Relaxed structures: AuBr

Sheets with different numbers of (001) layers were taken from layered AuBr, stacked as in the bulk. Each sheet stands free in vacuum, and its atoms and in-plane lattice relaxed.

A sheet of AuBr (P42/ncm), 5 layers, relaxed in PBE+D3(BJ) (VASP) (doubtful):
20
Lattice="4.1932 0.0126 0 0.0126 4.1932 0 0 0 41.9216" pbc="T T F"
Br 0.006 2.097 6.536
Au 1.046 1.056 8.551
Au 3.159 3.149 8.551
Br 2.097 0.006 10.545
Br 0.006 2.097 12.764
Au 3.148 1.058 14.758
Au 1.058 3.148 14.758
Br 2.097 0.006 16.751
Br 0.006 2.097 18.961
Au 1.051 1.051 20.961
Au 3.154 3.154 20.961
Br 2.097 0.006 22.96
Br 0.006 2.097 25.171
Au 3.148 1.058 27.164
Au 1.058 3.148 27.164
Br 2.097 0.006 29.158
Br 0.006 2.097 31.377
Au 1.056 1.046 33.371
Au 3.149 3.159 33.371
Br 2.097 0.006 35.385
